Relaxed structures: BaLaNO

In BaLaNO, one La atom in 7 was replaced by Sr, Gd or Hf. All runs used one cell of 28 atoms, in which the atoms and the lattice relaxed.

BaLaNO (R3m), relaxed in PBEsol:
{"group": "R3m", "cell": {"a": 3.775, "c": 18.844}, "sites": [["Ba", "3a", 0, 0, 0.0009], ["La", "3a", 0, 0, 0.5021], ["N", "3a", 0, 0, 0.2306], ["O", "3a", 0, 0, 0.7519]]}

Sr substituting for La in BaLaNO (R3m), 1 in 7, spin-polarized, relaxed in PBEsol:
{"group": "R3", "cell": {"a": 9.985, "c": 18.787}, "sites": [["Ba", "3a", 0, 0, 0.2863], ["Ba", "9b", 0.0484, 0.2366, 0.9522], ["Ba", "9b", 0.1447, 0.714, 0.2859], ["La", "9b", 0.0499, 0.2398, 0.4542], ["La", "9b", 0.1416, 0.7144, 0.7876], ["N", "3a", 0, 0, 0.5146], ["N", "9b", 0.0443, 0.2367, 0.183], ["N", "9b", 0.1293, 0.7182, 0.5205], ["O", "3a", 0, 0, 0.0375], ["O", "9b", 0.0519, 0.2467, 0.7045], ["O", "9b", 0.1408, 0.7105, 0.0372], ["Sr", "3a", 0, 0, 0.7848]]}

Sr substituting for La in BaLaNO (R3m), 1 in 7, spin-polarized, relaxed in r2SCAN:
{"group": "R3", "cell": {"a": 10.08, "c": 19.0}, "sites": [["Ba", "3a", 0, 0, 0.714], ["Ba", "9b", 0.048, 0.8116, 0.3809], ["Ba", "9b", 0.1452, 0.4305, 0.7149], ["La", "9b", 0.0478, 0.808, 0.879], ["La", "9b", 0.1437, 0.427, 0.2124], ["N", "3a", 0, 0, 0.485], ["N", "9b", 0.0513, 0.7962, 0.1462], ["N", "9b", 0.1407, 0.43, 0.4833], ["O", "3a", 0, 0, 0.9627], ["O", "9b", 0.0446, 0.8077, 0.6292], ["O", "9b", 0.1393, 0.4206, 0.9619], ["Sr", "3a", 0, 0, 0.2161]]}

Gd substituting for La in BaLaNO (R3m), 1 in 7, spin-polarized, relaxed in PBEsol:
{"group": "R3", "cell": {"a": 9.927, "c": 18.812}, "sites": [["Ba", "3a", 0, 0, 0.2865], ["Ba", "9b", 0.0464, 0.2357, 0.9517], ["Ba", "9b", 0.145, 0.7148, 0.2876], ["Gd", "3a", 0, 0, 0.7889], ["La", "9b", 0.0492, 0.2406, 0.4541], ["La", "9b", 0.1426, 0.7163, 0.7876], ["N", "3a", 0, 0, 0.516], ["N", "9b", 0.0491, 0.2391, 0.1831], ["N", "9b", 0.1509, 0.7121, 0.5155], ["O", "3a", 0, 0, 0.0385], ["O", "9b", 0.0457, 0.2318, 0.7059], ["O", "9b", 0.1413, 0.7144, 0.0375]]}

Gd substituting for La in BaLaNO (R3m), 1 in 7, spin-polarized, relaxed in r2SCAN:
{"group": "R3", "cell": {"a": 10.015, "c": 19.024}, "sites": [["Ba", "3a", 0, 0, 0.4285], ["Ba", "9b", 0.048, 0.8114, 0.0941], ["Ba", "9b", 0.1439, 0.4308, 0.43], ["Gd", "3a", 0, 0, 0.9256], ["La", "9b", 0.0495, 0.8091, 0.5935], ["La", "9b", 0.142, 0.4261, 0.9269], ["N", "3a", 0, 0, 0.1978], ["N", "9b", 0.0454, 0.8167, 0.8651], ["N", "9b", 0.143, 0.4275, 0.1975], ["O", "3a", 0, 0, 0.6758], ["O", "9b", 0.0478, 0.8082, 0.3431], ["O", "9b", 0.1483, 0.4361, 0.6744]]}

Hf substituting for La in BaLaNO (R3m), 1 in 7, relaxed in PBEsol:
28
Lattice="-1.8561 -5.4024 6.2853 5.5443 1.0507 6.2528 -3.7053 4.2763 6.2483" pbc="T T T"
N -0.035 0.016 4.359
Ba -0.016 -2.239 6.121
Ba 1.84 1.021 6.196
Ba -1.895 1.029 6.273
O -3.741 2.203 7.819
O -0.012 2.145 7.947
O -0.015 -4.324 7.992
O 1.801 -1.135 7.953
O 3.693 2.132 7.959
O -2.122 -0.947 8.088
La -1.897 3.155 9.346
La -1.849 -3.269 9.401
La 1.884 -3.289 9.383
La -0.05 -0.071 9.377
La 3.707 -0.073 9.356
La 1.827 3.171 9.375
Hf -3.703 -0.175 9.538
N 3.933 -2.341 10.5
N 0.029 -2.183 10.643
N -3.682 -1.926 10.62
N -2.119 0.884 10.557
N 1.813 1.041 10.626
N -0.037 4.225 10.591
Ba 3.674 -4.319 12.466
Ba -1.857 -1.117 12.452
Ba 1.845 -1.11 12.539
Ba 0.01 2.074 12.521
O 0.264 0.029 14.321

Hf substituting for La in BaLaNO (R3m), 1 in 7, relaxed in r2SCAN:
28
Lattice="-1.8723 -5.465 6.3604 5.5916 1.0562 6.3214 -3.736 4.3142 6.3134" pbc="T T T"
N -0.038 0.01 4.408
Ba -0.013 -2.266 6.189
Ba -1.912 1.037 6.348
Ba 1.857 1.027 6.265
O -3.771 2.258 7.881
O 1.816 -1.158 8.03
O 3.72 2.15 8.04
O -0.013 2.158 8.025
O -0.015 -4.372 8.073
O -2.15 -0.967 8.181
La -1.914 3.178 9.45
La -1.86 -3.318 9.519
La 1.904 -3.333 9.497
La -0.05 -0.087 9.493
La 3.744 -0.081 9.464
La 1.837 3.185 9.485
Hf -3.732 -0.207 9.661
N 3.973 -2.381 10.603
N -3.714 -1.955 10.739
N -2.141 0.872 10.663
N 1.828 1.039 10.745
N -0.038 4.253 10.698
N 0.028 -2.218 10.763
Ba 3.701 -4.364 12.611
Ba -1.869 -1.141 12.599
Ba 1.86 -1.13 12.686
Ba 0.016 2.092 12.663
O 0.271 0.017 14.481
